Relaxed structures: WMoN2

Biaxial strain was applied to WMoN2 in the (100) plane. Positive strain is tensile. Indices refer to the conventional cell of the ordered crystal (Pmc21). On the hexagonal axes of the simpler crystal in which Mo and W aren't told apart, (100) is of the type {11-20}. The atoms and the rest of the lattice relaxed, so that the only stress is the imposed one.

WMoN2 (Pmc21), relaxed in optB86b-vdW (VASP):
{"group": "Pmc2_1", "cell": {"a": 2.853, "b": 4.97, "c": 5.692}, "sites": [["Mo", "2b", 0.5, 0.4822, 0.9912], ["N", "2a", 0, 0.3298, 0.7268], ["N", "2b", 0.5, 0.1635, 0.2545], ["W", "2a", 0, 0.0202, 0.991]]}

WMoN2 (Pmc21), -3% biaxial strain in the (100) plane, relaxed in r2SCAN (our DFT code):
{"group": "Pmc2_1", "cell": {"a": 2.917, "b": 4.863, "c": 5.488}, "sites": [["Mo", "2b", 0.5, 0.4778, 0.9885], ["N", "2a", 0, 0.3332, 0.7233], ["N", "2b", 0.5, 0.1573, 0.2583], ["W", "2a", 0, 0.0252, 0.9935]]}

WMoN2 (Pmc21), -3% biaxial strain in the (100) plane, relaxed in PBEsol (our DFT code):
{"group": "Pmc2_1", "cell": {"a": 2.905, "b": 4.78, "c": 5.497}, "sites": [["Mo", "2b", 0.5, 0.4877, 0.9913], ["N", "2a", 0, 0.3372, 0.7309], ["N", "2b", 0.5, 0.1556, 0.2505], ["W", "2a", 0, 0.0142, 0.9908]]}

WMoN2 (Pmc21), -1.5% biaxial strain in the (100) plane, relaxed in r2SCAN (our DFT code):
{"group": "Pmc2_1", "cell": {"a": 2.882, "b": 4.939, "c": 5.573}, "sites": [["Mo", "2b", 0.5, 0.4761, 0.9884], ["N", "2a", 0, 0.3294, 0.7228], ["N", "2b", 0.5, 0.1605, 0.2589], ["W", "2a", 0, 0.0268, 0.9935]]}

WMoN2 (Pmc21), -1.5% biaxial strain in the (100) plane, relaxed in PBEsol (our DFT code):
{"group": "Pmc2_1", "cell": {"a": 2.868, "b": 4.854, "c": 5.582}, "sites": [["Mo", "2b", 0.5, 0.4868, 0.9918], ["N", "2a", 0, 0.3329, 0.7302], ["N", "2b", 0.5, 0.1593, 0.2512], ["W", "2a", 0, 0.0153, 0.9903]]}

WMoN2 (Pmc21), +1.5% biaxial strain in the (100) plane, relaxed in r2SCAN (our DFT code):
{"group": "Pmc2_1", "cell": {"a": 2.829, "b": 5.089, "c": 5.743}, "sites": [["Mo", "2b", 0.5, 0.4719, 0.9881], ["N", "2a", 0, 0.3241, 0.7228], ["N", "2b", 0.5, 0.1642, 0.2592], ["W", "2a", 0, 0.0303, 0.9934]]}

WMoN2 (Pmc21), +1.5% biaxial strain in the (100) plane, relaxed in PBEsol (our DFT code):
{"group": "Pmc2_1", "cell": {"a": 2.804, "b": 5.002, "c": 5.752}, "sites": [["Mo", "2b", 0.5, 0.4852, 0.9929], ["N", "2a", 0, 0.3257, 0.7292], ["N", "2b", 0.5, 0.1654, 0.2522], ["W", "2a", 0, 0.0169, 0.9892]]}

WMoN2 (Pmc21), +3% biaxial strain in the (100) plane, relaxed in r2SCAN (our DFT code):
{"group": "Pmc2_1", "cell": {"a": 2.807, "b": 5.164, "c": 5.828}, "sites": [["Mo", "2b", 0.5, 0.4702, 0.9883], ["N", "2a", 0, 0.3221, 0.7238], ["N", "2b", 0.5, 0.1652, 0.2586], ["W", "2a", 0, 0.0316, 0.9928]]}

WMoN2 (Pmc21), +3% biaxial strain in the (100) plane, relaxed in PBEsol (our DFT code):
{"group": "Pmc2_1", "cell": {"a": 2.774, "b": 5.075, "c": 5.837}, "sites": [["Mo", "2b", 0.5, 0.4849, 0.9939], ["N", "2a", 0, 0.3224, 0.7286], ["N", "2b", 0.5, 0.1681, 0.2527], ["W", "2a", 0, 0.0175, 0.9883]]}

WMoN2 (Pmc21), +3% biaxial strain in the (100) plane, relaxed in optB86b-vdW (VASP):
{"group": "Pmc2_1", "cell": {"a": 2.789, "b": 5.119, "c": 5.863}, "sites": [["Mo", "2b", 0.5, 0.4821, 0.993], ["N", "2a", 0, 0.3225, 0.7265], ["N", "2b", 0.5, 0.1691, 0.2548], ["W", "2a", 0, 0.0205, 0.9893]]}

WMoN2 (Pmc21), +3% biaxial strain in the (100) plane, other dimensions held, relaxed in r2SCAN (our DFT code):
{"group": "Pmc2_1", "cell": {"a": 2.854, "b": 5.164, "c": 5.828}, "sites": [["Mo", "2b", 0.5, 0.4682, 0.9879], ["N", "2a", 0, 0.3238, 0.7241], ["N", "2b", 0.5, 0.1629, 0.2583], ["W", "2a", 0, 0.0332, 0.9932]]}

WMoN2 (Pmc21), +3% biaxial strain in the (100) plane, other dimensions held, relaxed in PBEsol (our DFT code):
{"group": "Pmc2_1", "cell": {"a": 2.834, "b": 5.075, "c": 5.837}, "sites": [["Mo", "2b", 0.5, 0.4825, 0.9937], ["N", "2a", 0, 0.3255, 0.7285], ["N", "2b", 0.5, 0.164, 0.253], ["W", "2a", 0, 0.02, 0.9884]]}
